Relaxed structures: TaVSi2Sb2

In TaVSi2Sb2, a fraction x of the Sb atoms was replaced by P. Every composition used one cell of 12 atoms with 4 of these sites, and the atoms and the lattice relaxed.

TaVSi2Sb2 (P4mm), relaxed in BEEF-vdW (VASP):
{"group": "P4mm", "cell": {"a": 3.613, "c": 8.043}, "sites": [["Sb", "1a", 0, 0, 0.3766], ["Sb", "1b", 0.5, 0.5, 0.1368], ["Si", "2c", 0, 0.5, 0.7376], ["Ta", "1a", 0, 0, 0.9818], ["V", "1b", 0.5, 0.5, 0.5088]]}

TaVSi2Sb2 (P4mm), relaxed in HISS (our DFT code):
{"group": "P4mm", "cell": {"a": 3.573, "c": 7.88}, "sites": [["Sb", "1a", 0, 0, 0.1386], ["Sb", "1b", 0.5, 0.5, 0.377], ["Si", "2c", 0, 0.5, 0.7365], ["Ta", "1b", 0.5, 0.5, 0.984], ["V", "1a", 0, 0, 0.5066]]}

Ta2V2Si4Sb3P (I4mm), relaxed in PBEsol (our DFT code):
{"group": "I4mm", "cell": {"a": 4.977, "c": 15.752}, "sites": [["P", "2a", 0, 0, 0.1902], ["Sb", "2a", 0, 0, 0.6875], ["Sb", "4b", 0, 0.5, 0.0725], ["Si", "8c", 0.2499, 0.2499, 0.3676], ["Ta", "2a", 0, 0, 0.4917], ["Ta", "2a", 0, 0, 0.993], ["V", "4b", 0, 0.5, 0.2506]]}

Ta2V2Si4Sb3P (I4mm), relaxed in BEEF-vdW (VASP):
{"group": "I4mm", "cell": {"a": 5.024, "c": 15.946}, "sites": [["P", "2a", 0, 0, 0.1911], ["Sb", "2a", 0, 0, 0.6878], ["Sb", "4b", 0, 0.5, 0.0723], ["Si", "8c", 0.2499, 0.2499, 0.3676], ["Ta", "2a", 0, 0, 0.491], ["Ta", "2a", 0, 0, 0.9921], ["V", "4b", 0, 0.5, 0.2511]]}

Ta2V2Si4Sb3P (I4mm), relaxed in HISS (our DFT code):
{"group": "I4mm", "cell": {"a": 4.977, "c": 15.584}, "sites": [["P", "2a", 0, 0, 0.1904], ["Sb", "2a", 0, 0, 0.6878], ["Sb", "4b", 0, 0.5, 0.0727], ["Si", "8c", 0.2496, 0.2496, 0.3673], ["Ta", "2a", 0, 0, 0.4923], ["Ta", "2a", 0, 0, 0.9937], ["V", "4b", 0, 0.5, 0.2503]]}

TaVSi2SbP (P4mm), relaxed in r2SCAN (our DFT code):
{"group": "P4mm", "cell": {"a": 3.475, "c": 7.848}, "sites": [["P", "1b", 0.5, 0.5, 0.3787], ["Sb", "1a", 0, 0, 0.1517], ["Si", "2c", 0, 0.5, 0.7335], ["Ta", "1b", 0.5, 0.5, 0.986], ["V", "1a", 0, 0, 0.4958]]}

TaVSi2SbP (P4mm), relaxed in PBEsol (our DFT code):
{"group": "P4mm", "cell": {"a": 3.45, "c": 7.817}, "sites": [["P", "1b", 0.5, 0.5, 0.3792], ["Sb", "1a", 0, 0, 0.1528], ["Si", "2c", 0, 0.5, 0.7329], ["Ta", "1b", 0.5, 0.5, 0.9862], ["V", "1a", 0, 0, 0.4952]]}

TaVSi2SbP (P4mm), relaxed in BEEF-vdW (VASP):
{"group": "P4mm", "cell": {"a": 3.48, "c": 7.916}, "sites": [["P", "1b", 0.5, 0.5, 0.3808], ["Sb", "1a", 0, 0, 0.1527], ["Si", "2c", 0, 0.5, 0.7328], ["Ta", "1b", 0.5, 0.5, 0.9843], ["V", "1a", 0, 0, 0.4958]]}

TaVSi2SbP (P4mm), relaxed in HSE06 (our DFT code):
{"group": "P4mm", "cell": {"a": 3.465, "c": 7.77}, "sites": [["P", "1b", 0.5, 0.5, 0.3778], ["Sb", "1a", 0, 0, 0.1526], ["Si", "2c", 0, 0.5, 0.7329], ["Ta", "1b", 0.5, 0.5, 0.9879], ["V", "1a", 0, 0, 0.4951]]}

TaVSi2SbP (P4mm), relaxed in HISS (our DFT code):
{"group": "P4mm", "cell": {"a": 3.456, "c": 7.712}, "sites": [["P", "1a", 0, 0, 0.3782], ["Sb", "1b", 0.5, 0.5, 0.1525], ["Si", "2c", 0, 0.5, 0.7326], ["Ta", "1a", 0, 0, 0.9885], ["V", "1b", 0.5, 0.5, 0.4949]]}

Ta2V2Si4SbP3 (I4mm), relaxed in PBEsol (our DFT code):
{"group": "I4mm", "cell": {"a": 4.815, "c": 15.252}, "sites": [["P", "2a", 0, 0, 0.0705], ["P", "4b", 0, 0.5, 0.1839], ["Sb", "2a", 0, 0, 0.5801], ["Si", "8c", 0.2495, 0.2495, 0.3677], ["Ta", "4b", 0, 0.5, 0.4999], ["V", "2a", 0, 0, 0.2416], ["V", "2a", 0, 0, 0.7485]]}

Ta2V2Si4SbP3 (I4mm), relaxed in BEEF-vdW (VASP):
{"group": "I4mm", "cell": {"a": 4.857, "c": 15.407}, "sites": [["P", "2a", 0, 0, 0.0695], ["P", "4b", 0, 0.5, 0.1842], ["Sb", "2a", 0, 0, 0.5804], ["Si", "8c", 0.2494, 0.2494, 0.3678], ["Ta", "4b", 0, 0.5, 0.4996], ["V", "2a", 0, 0, 0.2416], ["V", "2a", 0, 0, 0.7489]]}

Ta2V2Si4SbP3 (I4mm), relaxed in HISS (our DFT code):
{"group": "I4mm", "cell": {"a": 4.814, "c": 15.109}, "sites": [["P", "2a", 0, 0, 0.0703], ["P", "4b", 0, 0.5, 0.1848], ["Sb", "2a", 0, 0, 0.5799], ["Si", "8c", 0.2496, 0.2496, 0.3673], ["Ta", "4b", 0, 0.5, 0.0002], ["V", "2a", 0, 0, 0.2415], ["V", "2a", 0, 0, 0.7483]]}

TaVSi2P2 (P4mm), relaxed in BEEF-vdW (VASP):
{"group": "P4mm", "cell": {"a": 3.37, "c": 7.528}, "sites": [["P", "1a", 0, 0, 0.3618], ["P", "1b", 0.5, 0.5, 0.1502], ["Si", "2c", 0, 0.5, 0.7364], ["Ta", "1a", 0, 0, 0.0115], ["V", "1b", 0.5, 0.5, 0.483]]}

TaVSi2P2 (P4mm), relaxed in HISS (our DFT code):
{"group": "P4mm", "cell": {"a": 3.34, "c": 7.405}, "sites": [["P", "1a", 0, 0, 0.3634], ["P", "1b", 0.5, 0.5, 0.1511], ["Si", "2c", 0, 0.5, 0.735], ["Ta", "1a", 0, 0, 0.0115], ["V", "1b", 0.5, 0.5, 0.4831]]}
